Relaxed structures: MoSSe

Sheets with different numbers of (0001) layers were taken from layered MoSSe, stacked as in the bulk. Indices refer to the conventional cell of the ordered crystal (R3m). Each sheet stands free in vacuum, and its atoms and in-plane lattice relaxed.

A sheet of MoSSe (R3m), 5 layers, relaxed in PBE+D3(BJ) (GPAW):
15
Lattice="3.2146 0 0 -1.6073 2.7839 0 0 0 40.8151" pbc="T T F"
Se 0 1.856 6.368
Mo 0 0 8.08
S 0 1.856 9.612
Se 0 0 12.581
Mo 1.607 0.928 14.289
S 0 0 15.82
Se 1.607 0.928 18.792
Mo 0 1.856 20.499
S 1.607 0.928 22.031
Se 0 1.856 25.004
Mo 0 0 26.712
S 0 1.856 28.242
Se 0 0 31.196
Mo 1.607 0.928 32.901
S 0 0 34.436
